Tetragonal LaBiAl2O6 from first principles

This crystal was modelled from BiAlO3 (P4mm) by replacing 50% of the Bi by La in an ordered pattern.

How was it computed?
The geometry is from r2SCAN (our DFT code, 500 eV cutoff) under symmetry constraints. Single-point runs followed with G0W0@HSE06 (VASP). Values from PBEsol (our DFT code) follow a separate relaxation.

Computing times, on virtual CPUs of a shared AMD EPYC server
Method | k-points | One run
r2SCAN (our DFT code) | 6×6×6 | 38 s on 1 CPU
PBEsol (our DFT code) | 6×6×6 | 20 s on 1 CPU
r2SCAN+D3(BJ)-ATM (our DFT code) | 6×6×6 | 19 s on 1 CPU
OFR2 (VASP) | 6×6×6 | not given
CAM-B3LYP (VASP) | 4×4×4 | not given
HSE06 (VASP) | 4×4×4 | not given
G0W0@HSE06 (VASP) | 4×4×4 | not given
evGW@r2SCAN (VASP) | 4×4×4 | not given
RPA@r2SCAN (VASP) | n/a | not given
G0W0+BSE (VASP) | 5×5×5 | not given
One run is the wall time to compute the 10-atom cell from scratch, at fixed geometry with those k-points, plus any analysis of its bands, orbitals and charges, which differs between methods. The time of a method with +BSE in its name includes its semilocal bands and screening, but not the run whose gap it borrows. The RPA's time for a cell covers about twenty starts of its program, on the primitive cell and several k-meshes, which count as one run.

A machine-learned potential finds that this structure, once disturbed, distorts and gains at least 7 meV per atom. The G0W0@HSE06 gap is rough, as its basis and k-mesh aren't fully converged. Spin-orbit coupling is left out of the properties listed below, though the crystal holds Bi.

What does the calculation predict?
Property | r2SCAN | G0W0@HSE06 | PBEsol
Band gap (eV) | 3.48 | 4.62 | 2.79
Formation energy (eV/atom) | −2.929 | n/a | −2.769
Volume per atom (Å³) | 10.96 | n/a | 10.85
Harmonic-mean electron mass (m_e) | 0.349 | n/a | 0.317
Long-wavelength refractive index | 2.25 | n/a | 2.38

In r2SCAN the gap is indirect; the valence edge is mainly O p; the conduction edge is mainly Bi p. evGW@r2SCAN tends to overestimate gaps. The self-consistent evGW@r2SCAN in the program VASP gives a band gap of 5.05 eV. CAM-B3LYP typically makes a semiconductor's gap 2.5 eV too wide. The hybrid CAM-B3LYP in the program VASP disagrees on the band gap, giving 7.20 eV. Excitons were added by the Bethe-Salpeter equation (G0W0+BSE, in VASP), on r2SCAN bands moved rigidly to the gap of G0W0@HSE06. The equation's k-mesh and limited bands can put its refractive index 5% off, or 10% near the absorption edge. Too narrow a borrowed gap puts the excitons too low by as much, and an index too high. In G0W0+BSE, the mean refractive index at 589 nm is 2.28.

What is known of its stability?
At 0 K, r2SCAN finds it unstable, with imaginary vibration at the zone centre (down to 92i cm⁻¹). The RPA's numerical error is about 5 meV per atom in a crystal with a clear gap and 15 in one without, or at times three times that, so it doesn't resolve smaller differences. In RPA@r2SCAN (VASP), at the r2SCAN geometry, this crystal's formation energy from the elements is −2.969 eV/atom.

Where are the atoms?
The crystal is tetragonal, I4mm (No. 107), with a = 5.337 Å, c = 7.698 Å. Its sites are O 4b (0, 1/2, 0.445), 8c (0.257, 0.257, 0.187); Al 4b (0, 1/2, 0.203); La 2a (0, 0, 0.959); Bi 2a (0, 0, 0.496).